Relaxed structures: La2Pd4AgSb3

In La2Pd4AgSb3, one Sb atom in 9 (5-fold site) was replaced by As, Sn or Bi. All runs used one cell of 30 atoms, in which the atoms and the lattice relaxed.

La2Pd4AgSb3 (C222), relaxed in r2SCAN:
{"group": "C222", "cell": {"a": 6.483, "b": 6.513, "c": 10.58}, "sites": [["Ag", "2c", 0, 0.5, 0.5], ["La", "4k", 0.25, 0.25, 0.7573], ["Pd", "2a", 0, 0, 0], ["Pd", "2b", 0, 0.5, 0], ["Pd", "4k", 0.25, 0.25, 0.3742], ["Sb", "2d", 0, 0, 0.5], ["Sb", "4k", 0.25, 0.25, 0.1313]]}

La2Pd4AgSb3 (C222), relaxed in PBEsol:
{"group": "C222", "cell": {"a": 6.402, "b": 6.433, "c": 10.519}, "sites": [["Ag", "2c", 0, 0.5, 0.5], ["La", "4k", 0.25, 0.25, 0.7554], ["Pd", "2a", 0, 0, 0], ["Pd", "2b", 0, 0.5, 0], ["Pd", "4k", 0.25, 0.25, 0.3731], ["Sb", "2d", 0, 0, 0.5], ["Sb", "4k", 0.25, 0.25, 0.1312]]}

La2Pd4AgSb3 (C222), relaxed in HISS:
{"group": "C222", "cell": {"a": 6.477, "b": 6.492, "c": 10.53}, "sites": [["Ag", "2c", 0, 0.5, 0.5], ["La", "4k", 0.25, 0.25, 0.7597], ["Pd", "2a", 0, 0, 0], ["Pd", "2b", 0, 0.5, 0], ["Pd", "4k", 0.25, 0.25, 0.3738], ["Sb", "2d", 0, 0, 0.5], ["Sb", "4k", 0.25, 0.25, 0.1308]]}

La2Pd4AgSb3 (C222), relaxed in HSE06:
{"group": "C222", "cell": {"a": 6.479, "b": 6.503, "c": 10.542}, "sites": [["Ag", "2c", 0, 0.5, 0.5], ["La", "4k", 0.25, 0.25, 0.759], ["Pd", "2a", 0, 0, 0], ["Pd", "2b", 0, 0.5, 0], ["Pd", "4k", 0.25, 0.25, 0.3738], ["Sb", "2d", 0, 0, 0.5], ["Sb", "4k", 0.25, 0.25, 0.1308]]}

As substituting for Sb (5-fold site) in La2Pd4AgSb3 (C222), 1 in 9, relaxed in r2SCAN:
30
Lattice="4.5759 -4.5741 0 4.5642 9.1366 0 0 0 10.5556" pbc="T T T"
Pd 4.572 -0.004 0.017
Pd 2.284 2.283 0.013
Sb 6.854 4.564 1.309
Sb 2.281 -0.005 1.391
Sb 2.287 4.571 1.391
La 4.566 -2.293 2.556
La 4.578 2.285 2.556
La 4.566 6.851 2.56
Pd 6.854 4.564 3.88
Pd 2.284 -0.019 3.96
Pd 6.86 0.011 3.96
Sb 4.572 -0.004 5.306
Ag 2.284 2.283 5.289
Ag 6.875 2.309 5.295
Sb 9.121 4.55 5.288
Sb 4.587 4.579 5.288
Ag 6.833 6.82 5.295
Pd 4.567 -2.297 6.637
Pd 4.577 2.289 6.637
Pd 4.566 6.851 6.702
La 2.258 -0.03 8.022
La 2.31 4.597 8.022
La 6.854 4.564 8.035
As 4.566 6.851 9.106
Sb 4.541 -2.327 9.216
Sb 4.603 2.32 9.216
Pd 7.001 2.253 10.482
Pd 4.539 4.736 10.49
Pd 6.707 6.876 10.482
Pd 4.593 8.967 10.49

As substituting for Sb (5-fold site) in La2Pd4AgSb3 (C222), 1 in 9, relaxed in PBEsol:
30
Lattice="4.5215 -4.5198 0 4.502 9.02 0 0 0 10.493" pbc="T T T"
Pd 4.515 -0.007 0.014
Pd 2.254 2.253 0.012
Sb 6.766 4.504 1.297
Sb 2.252 -0.007 1.382
Sb 2.256 4.513 1.382
La 4.512 -2.266 2.565
La 4.518 2.253 2.565
La 4.505 6.763 2.563
Pd 6.766 4.504 3.843
Pd 2.255 -0.019 3.926
Pd 6.775 0.006 3.926
Sb 4.515 -0.007 5.275
Ag 2.254 2.253 5.263
Ag 6.788 2.277 5.262
Sb 4.529 4.518 5.256
Sb 9.003 4.489 5.256
Ag 6.744 6.73 5.262
Pd 4.51 -2.271 6.612
Pd 4.52 2.258 6.612
Pd 4.505 6.763 6.671
La 2.233 -0.03 7.952
La 2.276 4.536 7.952
La 6.766 4.504 7.964
As 4.505 6.763 9.053
Sb 4.483 -2.304 9.167
Sb 4.547 2.291 9.167
Pd 6.915 2.222 10.419
Pd 4.48 4.673 10.425
Pd 6.617 6.785 10.419
Pd 4.53 8.854 10.425

As substituting for Sb (5-fold site) in La2Pd4AgSb3 (C222), 1 in 9, relaxed in HSE06:
30
Lattice="4.5672 -4.566 0 4.56 9.1248 0 0 0 10.5262" pbc="T T T"
Pd 4.565 -0.002 0.011
Pd 2.281 2.281 0.006
Sb 6.845 4.56 1.305
Sb 2.28 -0.002 1.383
Sb 2.283 4.563 1.383
La 4.557 -2.288 2.534
La 4.572 2.283 2.534
La 4.561 6.843 2.527
Pd 2.28 -0.017 3.944
Pd 6.849 0.012 3.944
Pd 6.845 4.56 3.866
Sb 4.565 -0.002 5.289
Ag 2.281 2.281 5.276
Ag 6.88 2.307 5.279
Sb 9.107 4.537 5.274
Sb 4.582 4.583 5.274
Ag 6.81 6.813 5.279
Pd 4.551 -2.294 6.61
Pd 4.578 2.289 6.61
Pd 4.561 6.843 6.717
La 2.251 -0.03 8.011
La 2.312 4.591 8.011
La 6.845 4.56 8.026
As 4.561 6.843 9.114
Sb 4.536 -2.318 9.183
Sb 4.593 2.313 9.183
Pd 6.975 2.253 10.458
Pd 4.534 4.708 10.465
Pd 6.714 6.867 10.458
Pd 4.588 8.978 10.465

Sn substituting for Sb (5-fold site) in La2Pd4AgSb3 (C222), 1 in 9, relaxed in r2SCAN:
30
Lattice="4.58 -4.5885 0 4.6103 9.2074 0 0 0 10.5831" pbc="T T T"
Pd 2.336 -2.236 0.011
Pd 0.067 0.059 0.005
Pd 6.844 2.256 0.011
Pd 4.533 4.549 0.005
Sb 6.895 4.614 1.293
Sb 2.32 0.025 1.424
Sb 6.86 -0.005 1.424
La 4.605 6.908 2.513
La 4.583 -2.301 2.613
La 4.597 2.321 2.613
Pd 6.895 4.614 3.865
Pd 2.277 -0.02 3.996
Pd 2.324 4.629 3.996
Sb 4.59 0.01 5.282
Ag 2.3 2.304 5.286
Ag 6.952 2.361 5.285
Sb 9.155 4.576 5.302
Sb 4.635 4.651 5.302
Ag 6.838 6.866 5.285
Pd 4.554 -2.296 6.573
Pd 4.626 2.316 6.573
Pd 4.605 6.908 6.745
La 2.287 0.008 7.978
La 2.313 4.6 7.978
La 6.895 4.614 8.037
Sb 4.588 -2.275 9.149
Sb 4.592 2.295 9.149
Sn 4.605 6.908 9.319
Pd 4.59 0.01 10.577
Pd 2.3 2.304 10.571

Sn substituting for Sb (5-fold site) in La2Pd4AgSb3 (C222), 1 in 9, relaxed in PBEsol:
30
Lattice="4.5092 -4.5178 0 4.5689 9.0954 0 0 0 10.5328" pbc="T T T"
Pd 2.372 -2.152 0.017
Pd 0.12 0.135 0.007
Pd 6.687 2.192 0.017
Pd 4.429 4.423 0.007
Sb 6.814 4.568 1.196
Sb 6.746 -0.012 1.456
Sb 2.312 0.052 1.456
La 4.559 6.827 2.482
La 4.504 -2.28 2.649
La 4.554 2.32 2.649
Pd 6.814 4.568 3.741
Pd 2.233 -0.038 4.004
Pd 2.316 4.596 4.004
Sb 4.529 0.02 5.258
Ag 2.275 2.279 5.269
Ag 6.919 2.393 5.257
Sb 9.008 4.499 5.273
Sb 4.619 4.636 5.273
Ag 6.708 6.742 5.257
Pd 4.456 -2.273 6.512
Pd 4.602 2.313 6.512
Pd 4.559 6.827 6.821
La 2.229 -0.006 7.89
La 2.32 4.563 7.89
La 6.814 4.568 8.025
Sb 4.549 -2.201 9.059
Sb 4.509 2.241 9.059
Sn 4.559 6.827 9.377
Pd 4.529 0.02 10.526
Pd 2.275 2.279 10.52

Sn substituting for Sb (5-fold site) in La2Pd4AgSb3 (C222), 1 in 9, relaxed in HSE06:
30
Lattice="4.5833 -4.5888 0 4.6081 9.2022 0 0 0 10.5324" pbc="T T T"
Pd 2.341 -2.239 0.013
Pd 0.063 0.063 0.011
Pd 6.842 2.256 0.013
Pd 4.537 4.542 0.011
Sb 6.896 4.609 1.277
Sb 2.318 0.02 1.408
Sb 6.865 -0.004 1.408
La 4.604 6.904 2.492
La 4.587 -2.299 2.584
La 4.596 2.315 2.584
Pd 6.896 4.609 3.84
Pd 2.277 -0.026 3.975
Pd 2.322 4.631 3.975
Sb 4.592 0.008 5.25
Ag 2.3 2.303 5.252
Ag 6.956 2.363 5.267
Sb 9.157 4.568 5.279
Sb 4.635 4.65 5.279
Ag 6.836 6.856 5.267
Pd 4.56 -2.293 6.538
Pd 4.623 2.31 6.538
Pd 4.604 6.904 6.722
La 2.297 0.014 7.953
La 2.303 4.591 7.953
La 6.896 4.609 8.013
Sb 4.591 -2.279 9.107
Sb 4.592 2.296 9.107
Sn 4.604 6.904 9.289
Pd 4.592 0.008 10.527
Pd 2.3 2.303 10.523

Bi substituting for Sb (5-fold site) in La2Pd4AgSb3 (C222), 1 in 9, relaxed in r2SCAN:
30
Lattice="4.6176 -4.6187 0 4.623 9.2429 0 0 0 10.547" pbc="T T T"
Pd 4.631 -4.44 0.052
Pd 2.47 -2.304 0.055
Pd 6.768 2.307 0.055
Pd 4.607 4.443 0.052
Sb 2.318 0.004 1.392
Sb 6.921 -0.001 1.392
Sb 6.931 4.623 1.365
La 4.622 6.933 2.546
La 4.623 -2.312 2.57
La 4.615 2.315 2.57
Pd 6.931 4.623 3.934
Pd 2.302 -0.003 3.967
Pd 2.319 4.626 3.967
Sb 4.619 0.002 5.254
Ag 2.311 2.311 5.268
Ag 6.953 2.325 5.263
Sb 4.633 4.641 5.27
Sb 9.229 4.606 5.27
Ag 6.909 6.922 5.263
Pd 4.604 -2.312 6.54
Pd 4.635 2.316 6.54
Pd 4.622 6.933 6.599
La 2.3 -0.004 7.962
La 2.321 4.626 7.962
La 6.931 4.623 8.029
Sb 4.661 -2.258 9.098
Sb 4.578 2.262 9.098
Bi 4.622 6.933 9.266
Pd 4.619 0.002 10.529
Pd 2.311 2.311 10.532

Bi substituting for Sb (5-fold site) in La2Pd4AgSb3 (C222), 1 in 9, relaxed in PBEsol:
30
Lattice="4.5592 -4.56 0 4.5641 9.1248 0 0 0 10.4873" pbc="T T T"
Pd 4.609 -4.352 0.05
Pd 2.468 -2.241 0.049
Pd 6.653 2.244 0.049
Pd 4.513 4.355 0.05
Sb 6.843 4.564 1.303
Sb 2.304 0.017 1.407
Sb 6.817 -0.014 1.407
La 4.563 6.844 2.525
La 4.557 -2.291 2.594
La 4.564 2.294 2.594
Pd 6.843 4.564 3.846
Pd 2.265 -0.014 3.957
Pd 2.298 4.577 3.957
Sb 4.561 0.002 5.226
Ag 2.281 2.282 5.248
Ag 6.903 2.32 5.23
Sb 9.09 4.519 5.24
Sb 4.596 4.609 5.24
Ag 6.783 6.808 5.23
Pd 4.522 -2.296 6.484
Pd 4.599 2.299 6.484
Pd 4.563 6.844 6.645
La 2.259 -0.012 7.883
La 2.303 4.575 7.883
La 6.843 4.564 7.986
Sb 4.616 -2.215 9.017
Sb 4.506 2.218 9.017
Bi 4.563 6.844 9.28
Pd 4.561 0.002 10.469
Pd 2.281 2.282 10.474

Bi substituting for Sb (5-fold site) in La2Pd4AgSb3 (C222), 1 in 9, relaxed in HISS:
30
Lattice="4.6057 -4.6058 0 4.6162 9.2221 0 0 0 10.5011" pbc="T T T"
Pd 4.596 -4.489 0.04
Pd 2.412 -2.315 0.047
Pd 6.806 2.322 0.047
Pd 4.623 4.496 0.04
Sb 2.301 -0.002 1.369
Sb 2.312 4.615 1.369
Sb 6.917 4.615 1.387
La 4.616 -2.299 2.525
La 4.603 2.306 2.525
La 4.614 6.917 2.539
Pd 2.304 0.002 3.931
Pd 2.309 4.611 3.931
Pd 6.917 4.615 3.945
Sb 4.609 -4.596 5.246
Ag 2.32 -2.3 5.246
Sb 4.609 0.004 5.236
Ag 2.306 2.306 5.237
Ag 6.898 2.307 5.246
Sb 4.609 4.603 5.246
Pd 4.614 6.917 6.497
Pd 4.616 -2.296 6.553
Pd 4.602 2.303 6.553
La 2.311 0.008 7.962
La 6.907 -0.001 7.962
La 6.917 4.615 7.989
Sb 4.633 -2.269 9.101
Sb 4.586 2.276 9.101
Bi 4.614 6.917 9.156
Pd 4.609 0.004 10.496
Pd 2.306 2.306 10.494

Bi substituting for Sb (5-fold site) in La2Pd4AgSb3 (C222), 1 in 9, relaxed in HSE06:
30
Lattice="4.6079 -4.6081 0 4.6238 9.2321 0 0 0 10.5151" pbc="T T T"
Pd 4.602 -4.482 0.042
Pd 2.42 -2.313 0.048
Pd 6.806 2.324 0.048
Pd 4.624 4.492 0.042
Sb 2.305 0 1.373
Sb 2.314 4.618 1.373
Sb 6.925 4.621 1.383
La 4.618 -2.3 2.538
La 4.608 2.31 2.538
La 4.621 6.925 2.546
Pd 2.305 0.002 3.939
Pd 2.314 4.617 3.939
Pd 6.925 4.621 3.945
Sb 4.613 0.005 5.241
Ag 2.309 2.309 5.245
Sb 4.609 -4.605 5.254
Ag 2.313 -2.304 5.252
Ag 6.914 2.314 5.252
Sb 4.618 4.615 5.254
Pd 4.621 6.925 6.524
Pd 4.615 -2.298 6.554
Pd 4.611 2.308 6.554
La 2.311 0.008 7.963
La 6.915 0.003 7.963
La 6.925 4.621 7.996
Sb 4.639 -2.266 9.105
Sb 4.588 2.277 9.105
Bi 4.621 6.925 9.183
Pd 4.613 0.005 10.508
Pd 2.309 2.309 10.507
